Relaxed structures: HfS2

In HfS2, every Hf atom was replaced by Ti, Zr or Sn. Each began in the structure of HfS2, and the atoms and the lattice relaxed within its symmetry.

HfS2 (Pca21), relaxed in AM05 (VASP):
{"group": "Pca2_1", "cell": {"a": 6.311, "b": 5.974, "c": 6.068}, "sites": [["Hf", "4a", 0.0589, 0.2195, 0.9914], ["S", "4a", 0.1157, 0.4141, 0.3782], ["S", "4a", 0.2483, 0.9329, 0.2417]]}

HfS2 (Pca21), relaxed in rMS-RPBEl (VASP):
{"group": "Pca2_1", "cell": {"a": 6.379, "b": 6.068, "c": 6.156}, "sites": [["Hf", "4a", 0.0572, 0.2217, 0.9927], ["S", "4a", 0.1185, 0.415, 0.3763], ["S", "4a", 0.2491, 0.9391, 0.2423]]}

HfS2 (Pca21), relaxed in HISS+SOC (our DFT code):
{"group": "Pca2_1", "cell": {"a": 6.357, "b": 6.041, "c": 6.136}, "sites": [["Hf", "4a", 0.0535, 0.2234, 0.9939], ["S", "4a", 0.1179, 0.4143, 0.376], ["S", "4a", 0.2494, 0.9416, 0.7414]]}

HfS2 (Pca21), relaxed in vdW-DF (SIESTA):
{"group": "Pca2_1", "cell": {"a": 6.456, "b": 6.139, "c": 6.244}, "sites": [["Hf", "4a", 0.0572, 0.2229, 0.9929], ["S", "4a", 0.1186, 0.4155, 0.3774], ["S", "4a", 0.249, 0.9384, 0.2409]]}

TiS2 (Pca21), relaxed in PBEsol (our DFT code):
{"group": "Pca2_1", "cell": {"a": 6.006, "b": 5.789, "c": 5.773}, "sites": [["S", "4a", 0.1175, 0.4166, 0.3799], ["S", "4a", 0.2477, 0.9296, 0.2424], ["Ti", "4a", 0.0677, 0.2205, 0.989]]}

TiS2 (Pca21), relaxed in AM05 (VASP):
{"group": "Pca2_1", "cell": {"a": 6.007, "b": 5.794, "c": 5.772}, "sites": [["S", "4a", 0.1179, 0.4166, 0.3796], ["S", "4a", 0.2478, 0.9301, 0.2427], ["Ti", "4a", 0.068, 0.2204, 0.989]]}

TiS2 (Pca21), relaxed in rMS-RPBEl (VASP):
{"group": "Pca2_1", "cell": {"a": 6.116, "b": 5.877, "c": 5.9}, "sites": [["S", "4a", 0.1201, 0.415, 0.3775], ["S", "4a", 0.2481, 0.9376, 0.2422], ["Ti", "4a", 0.0621, 0.2224, 0.9915]]}

TiS2 (Pca21), relaxed in HISS+SOC (our DFT code):
{"group": "Pca2_1", "cell": {"a": 6.033, "b": 5.802, "c": 5.834}, "sites": [["S", "4a", 0.1211, 0.4142, 0.377], ["S", "4a", 0.2474, 0.9392, 0.2415], ["Ti", "4a", 0.0627, 0.2219, 0.9928]]}

ZrS2 (Pca21), relaxed in AM05 (VASP):
{"group": "Pca2_1", "cell": {"a": 6.378, "b": 6.027, "c": 6.091}, "sites": [["S", "4a", 0.1158, 0.4138, 0.3797], ["S", "4a", 0.2486, 0.9298, 0.242], ["Zr", "4a", 0.0608, 0.2182, 0.9896]]}

ZrS2 (Pca21), relaxed in rMS-RPBEl (VASP):
{"group": "Pca2_1", "cell": {"a": 6.454, "b": 6.138, "c": 6.2}, "sites": [["S", "4a", 0.1189, 0.4147, 0.3771], ["S", "4a", 0.2489, 0.9369, 0.2429], ["Zr", "4a", 0.0589, 0.2206, 0.9913]]}

ZrS2 (Pca21), relaxed in HISS+SOC (our DFT code):
{"group": "Pca2_1", "cell": {"a": 6.399, "b": 6.077, "c": 6.149}, "sites": [["S", "4a", 0.118, 0.4139, 0.3771], ["S", "4a", 0.2499, 0.9392, 0.7418], ["Zr", "4a", 0.0554, 0.222, 0.9924]]}

SnS2 (Pbcn), relaxed in r2SCAN (our DFT code):
{"group": "Pbcn", "cell": {"a": 5.851, "b": 7.226, "c": 6.373}, "sites": [["S", "8d", 0.2497, 0.1007, 0.0691], ["Sn", "4c", 0, 0.3541, 0.25]]}

SnS2 (Pbcn), relaxed in PBEsol (our DFT code):
{"group": "Pbcn", "cell": {"a": 5.858, "b": 7.154, "c": 6.337}, "sites": [["S", "8d", 0.2459, 0.0944, 0.066], ["Sn", "4c", 0, 0.3483, 0.25]]}

SnS2 (Pbcn), relaxed in AM05 (VASP):
{"group": "Pbcn", "cell": {"a": 5.863, "b": 7.18, "c": 6.35}, "sites": [["S", "8d", 0.2471, 0.0964, 0.0668], ["Sn", "4c", 0, 0.3512, 0.25]]}

SnS2 (Pbcn), relaxed in rMS-RPBEl (VASP):
{"group": "Pbcn", "cell": {"a": 5.915, "b": 7.276, "c": 6.41}, "sites": [["S", "8d", 0.2482, 0.3997, 0.5689], ["Sn", "4c", 0, 0.3536, 0.25]]}

SnS2 (Pbcn), relaxed in HISS+SOC (our DFT code):
{"group": "Pbcn", "cell": {"a": 5.781, "b": 7.138, "c": 6.285}, "sites": [["S", "8d", 0.2477, 0.3987, 0.5694], ["Sn", "4c", 0, 0.352, 0.25]]}

SnS2 (Pbcn), relaxed in vdW-DF (SIESTA):
{"group": "Pbcn", "cell": {"a": 6.045, "b": 7.516, "c": 6.603}, "sites": [["S", "8d", 0.2427, 0.0951, 0.0642], ["Sn", "4c", 0, 0.3537, 0.25]]}

TiS2 (Pca21), held on the lattice of HfS2, relaxed in PBEsol (our DFT code):
{"group": "Pca2_1", "cell": {"a": 6.321, "b": 5.978, "c": 6.077}, "sites": [["S", "4a", 0.1333, 0.4231, 0.3695], ["S", "4a", 0.2457, 0.9431, 0.7474], ["Ti", "4a", 0.0731, 0.2226, 0.9944]]}

TiS2 (Pca21), held on the lattice of HfS2, relaxed in AM05 (VASP):
{"group": "Pca2_1", "cell": {"a": 6.311, "b": 5.974, "c": 6.067}, "sites": [["S", "4a", 0.1332, 0.4225, 0.3694], ["S", "4a", 0.2464, 0.9429, 0.7476], ["Ti", "4a", 0.0735, 0.2222, 0.9943]]}

TiS2 (Pca21), held on the lattice of HfS2, relaxed in rMS-RPBEl (VASP):
{"group": "Pca2_1", "cell": {"a": 6.379, "b": 6.068, "c": 6.156}, "sites": [["S", "4a", 0.1325, 0.4205, 0.3679], ["S", "4a", 0.245, 0.9483, 0.7458], ["Ti", "4a", 0.0708, 0.223, 0.9975]]}
